Relaxed structures: As4SeS

In As4SeS, one Se atom in 6 (site 2 of 2) was replaced by Br or I. All runs used one cell of 36 atoms, in which the atoms and the lattice relaxed.

Br substituting for Se (site 2 of 2) in As4SeS (P3m1), 1 in 6, relaxed in rev-vdW-DF2 (VASP):
{"group": "P31m", "cell": {"a": 6.436, "c": 21.829}, "sites": [["As", "1a", 0, 0, 0.1057], ["As", "1a", 0, 0, 0.8744], ["As", "2b", "1/3", "2/3", 0.1086], ["As", "2b", "1/3", "2/3", 0.8747], ["As", "3c", 0, 0.3321, 0.5456], ["As", "3c", 0, 0.3348, 0.0454], ["As", "3c", 0, 0.3545, 0.2886], ["As", "3c", 0, 0.6641, 0.484], ["As", "3c", 0, 0.6665, 0.7113], ["As", "3c", 0, 0.667, 0.9368], ["Br", "1a", 0, 0, 0.3719], ["S", "1a", 0, 0, 0.6449], ["S", "2b", "1/3", "2/3", 0.6447], ["S", "3c", 0, 0.3337, 0.7787], ["Se", "2b", "1/3", "2/3", 0.3638], ["Se", "3c", 0, 0.6636, 0.2162]]}

I substituting for Se (site 2 of 2) in As4SeS (P3m1), 1 in 6, relaxed in rev-vdW-DF2 (VASP):
{"group": "P31m", "cell": {"a": 6.442, "c": 22.116}, "sites": [["As", "1a", 0, 0, 0.1029], ["As", "1a", 0, 0, 0.8754], ["As", "2b", "1/3", "2/3", 0.1058], ["As", "2b", "1/3", "2/3", 0.8751], ["As", "3c", 0, 0.3299, 0.5513], ["As", "3c", 0, 0.3348, 0.0434], ["As", "3c", 0, 0.3565, 0.283], ["As", "3c", 0, 0.6644, 0.4903], ["As", "3c", 0, 0.6645, 0.7138], ["As", "3c", 0, 0.6668, 0.9366], ["I", "1a", 0, 0, 0.3742], ["S", "1a", 0, 0, 0.647], ["S", "2b", "1/3", "2/3", 0.6485], ["S", "3c", 0, 0.336, 0.78], ["Se", "2b", "1/3", "2/3", 0.3564], ["Se", "3c", 0, 0.6637, 0.2112]]}
